Na3TaSb2O9 (P-3m1)

This crystal was modelled from NaTaO3 (Pm-3m) by replacing 66.7% of the Ta by Sb in an ordered pattern.

LDA: plane-wave DFT (VASP), gave the structure
SevenNet-l3i5: machine-learned potential, relaxed for itself

Computing times, on virtual CPUs of a shared server
Method | k-points | One run
LDA (VASP) | 7×7×5 | 4.6 min on 1 CPU
SevenNet-l3i5 | n/a | 1.3 s on 1 CPU
One run is the wall time to compute the 15-atom cell from scratch, at fixed geometry with those k-points, plus any analysis of its bands, orbitals and charges, which differs between methods.

A machine-learned potential finds that this structure, once disturbed, distorts and gains at least 30 meV per atom.

The crystal is trigonal (P-3m1). Its primitive cell in extended XYZ format, in Å:
15
Lattice="3.9031 0 3.9031 0 3.9031 3.9031 -3.9023 -3.9023 3.9023" pbc="T T T"
O -1.951 -3.9 5.854
O 1.952 -0.002 5.854
O -1.951 0.001 5.854
O -3.9 -1.951 5.854
O -0.002 1.952 5.854
O 0.001 -1.951 5.854
O -1.951 -1.951 3.903
O -1.951 -1.951 7.803
O 1.952 1.952 7.808
Na -3.892 -3.892 3.892
Na -0.011 -0.011 3.914
Na 0.001 0.001 7.806
Sb -1.95 -1.95 5.853
Sb -1.952 -1.952 1.952
Ta 1.952 1.952 5.855

Ta has 6 O at 1.95 Å; Sb has 6 O at 1.95 Å.

Property | LDA | SevenNet-l3i5
Band gap (eV) | 1.88 | n/a
Formation energy (eV/atom) | −2.237 | −1.891
Volume per atom (Å³) | 11.89 | 12.46
Bulk modulus (GPa) | n/a | 171
Harmonic-mean electron mass (m_e) | 0.294 | n/a

In LDA the gap is indirect; the valence edge is mainly O p; the conduction edge is mainly Sb s and O s.

At 0 K, SevenNet-l3i5 finds it unstable, with imaginary vibration at the zone centre (down to 126i cm⁻¹).